Y6GaSn2 (P-62m)

The starting structure is a calculated one from the Alexandria database (agm003501140).

The geometry is from r2SCAN (our DFT code, 500 eV cutoff) under symmetry constraints. Single-point runs followed with the hybrid HSE06 (our DFT code). Values from PBEsol (our DFT code) and the machine-learned potential SevenNet-l3i5 follow a separate relaxation.

Computing times, on virtual CPUs of a shared AMD EPYC server
Method | k-points | One run
r2SCAN (our DFT code) | 5×5×8 | 70 s on 1 CPU
r2SCAN (VASP) | 5×5×8 | not given
PBEsol (our DFT code) | 5×5×8 | 33 s on 1 CPU
OFR2 (VASP) | 5×5×8 | not given
r2SCAN+SOC (our DFT code) | 5×5×8 | 76 s on 2 CPUs
HSE06 (our DFT code) | 5×5×8 | 60 s on 8 CPUs
SevenNet-l3i5 | n/a | under 1 s on 1 CPU
One run is the wall time to compute the 9-atom cell from scratch, at fixed geometry with those k-points, plus any analysis of its bands, orbitals and charges, which differs between methods.

HSE06 tends to make a metal's bands too wide and its moments too large, so a GGA is often nearer to measurement. The density of states is a broadened average over interpolated bands, and can be 20% or more from the value at the Fermi level itself.

The crystal is hexagonal (P-62m). Its primitive cell in fractional coordinates:
a, b, c = 8.263, 8.263, 4.321 Å; α, β, γ = 90°, 90°, 120°
Ga 0 0 0
Y 0.3969 0 0
Y 0.6031 0.6031 0
Y 0 0.3969 0
Y 0.7438 0 0.5
Y 0.2562 0.2562 0.5
Y 0 0.7438 0.5
Sn 0.3333 0.6667 0.5
Sn 0.6667 0.3333 0.5

Property | Method and value
Formation energy (eV/atom) | r2SCAN gives −0.648, PBEsol gives −0.595, SevenNet-l3i5 gives −0.604
Volume per atom (Å³) | r2SCAN gives 28.39, PBEsol gives 27.18, SevenNet-l3i5 gives 28.42
Bulk modulus (GPa) | PBEsol gives 61, SevenNet-l3i5 gives 59
Density of states at E_F (states/eV per atom) | r2SCAN gives 1.35, HSE06 gives 1.00, PBEsol gives 1.67
Shear modulus (GPa) | PBEsol gives 31, SevenNet-l3i5 gives 18
Debye temperature from elasticity (K) | PBEsol gives 255, SevenNet-l3i5 gives 201
Highest phonon at Γ (cm⁻¹) | PBEsol gives 182, SevenNet-l3i5 gives 171

It has no band gap in r2SCAN, and the states at the Fermi level are mainly Y d. It has none in HSE06 either.

At 0 K, PBEsol finds no imaginary vibration at the zone centre.